SnZn2SeTe2 (Cm)

This crystal was modelled from PbCd2SeTe2 (Cm; itself made from CdTe by substitution) by replacing Cd by Zn, then replacing Pb by Sn.

How was it computed?
r2SCAN: meta-GGA DFT (our DFT code), gave the structure
HSE06@PBE: hybrid DFT (GPAW), at the r2SCAN geometry

Computing times, on virtual CPUs of a shared Intel Xeon (Granite Rapids) server
Method | k-points | One run
r2SCAN (our DFT code) | 5×5×2 | 3.2 min on 2 CPUs
r2SCAN (VASP) | 5×5×2 | not given
SCAN (VASP) | 5×5×2 | not given
HSE06@PBE (GPAW) | 3×3×1 | not given
One run is the wall time to compute the 12-atom cell from scratch, at fixed geometry with those k-points, plus any analysis of its bands, orbitals and charges, which differs between methods.

A machine-learned potential finds that this structure, once disturbed, distorts and gains at least 12 meV per atom. Spin-orbit coupling is left out of the properties listed below, though the crystal holds Te.

Where are the atoms?
{"space_group": "Cm (No. 8)", "abc_angstrom": [15.778, 4.311, 10.704], "angles": [90, 96.74, 90], "sites": [["Se", "2a", 0.504, 0, 0.1069], ["Se", "2a", 0.2054, 0, 0.5114], ["Zn", "2a", 0.7821, 0, 0.5665], ["Zn", "2a", 0.4074, 0, 0.2789], ["Zn", "2a", 0.4339, 0, 0.8763], ["Zn", "2a", 0.0654, 0, 0.5912], ["Te", "2a", 0.2556, 0, 0.1414], ["Te", "2a", 0.8405, 0, 0.8162], ["Te", "2a", 0.9188, 0, 0.4262], ["Te", "2a", 0.5523, 0, 0.7244], ["Sn", "2a", 0.0925, 0, 0.249], ["Sn", "2a", 0.6921, 0, 0.9616]]}

What does the calculation predict?
Property | Method and value
Band gap (eV) | r2SCAN gives 0.36, HSE06@PBE gives 0.60
Formation energy (eV/atom) | r2SCAN gives −0.404
Volume per atom (Å³) | r2SCAN gives 30.13
Harmonic-mean electron mass (m_e) | r2SCAN gives 0.450

In r2SCAN the gap is indirect; the valence edge is mainly Te p. PBEsol in our DFT code disagrees on the band gap, giving 0.06 eV. Local-orbital WC in the program PySCF disagrees on the band gap, giving 0.10 eV.

What is known of its stability?
At 0 K, PBEsol in our DFT code finds a vibration that is very soft or unstable.